Relaxed structures: Pb2SSe

Films of Pb2SSe with (100) faces were cut to different thicknesses. Each has the bulk's composition, and bare surfaces. Indices refer to the conventional cell of the ordered crystal (P4/nmm). On the cubic axes of the simpler crystal in which S and Se aren't told apart, (100) is of the type {110}. The in-plane lattice was held at the bulk's, and all atoms relaxed.

The (100) surface of Pb2SSe (P4/nmm), 6.4 Å film, relaxed in PBEsol (GPAW):
12
Lattice="4.2388 0 0 0 12.0162 0 0 0 17.2879" pbc="T T F"
Pb 3.179 4.212 6.59
Se 3.179 7.736 6.56
S 3.179 1.702 6.703
Pb 3.179 10.368 6.693
Pb 1.06 1.45 8.644
Se 1.06 4.525 8.644
Pb 1.06 7.533 8.644
S 1.06 10.534 8.644
S 3.179 1.702 10.585
Pb 3.179 10.368 10.594
Pb 3.179 4.212 10.698
Se 3.179 7.736 10.728

The (100) surface of Pb2SSe (P4/nmm), 8.6 Å film, relaxed in PBEsol (GPAW):
16
Lattice="4.2388 0 0 0 12.0162 0 0 0 19.4318" pbc="T T F"
Se 3.179 7.394 6.498
Pb 3.179 10.591 6.517
Pb 3.179 4.407 6.592
S 3.179 1.372 6.914
S 1.06 10.412 8.223
Pb 1.06 7.509 8.379
Se 1.06 4.389 8.459
Pb 1.06 1.38 8.645
Pb 3.179 10.637 10.787
Se 3.179 7.627 10.972
Pb 3.179 4.508 11.053
S 3.179 1.604 11.209
S 1.06 10.644 12.517
Pb 1.06 7.609 12.84
Pb 1.06 1.426 12.914
Se 1.06 4.623 12.934
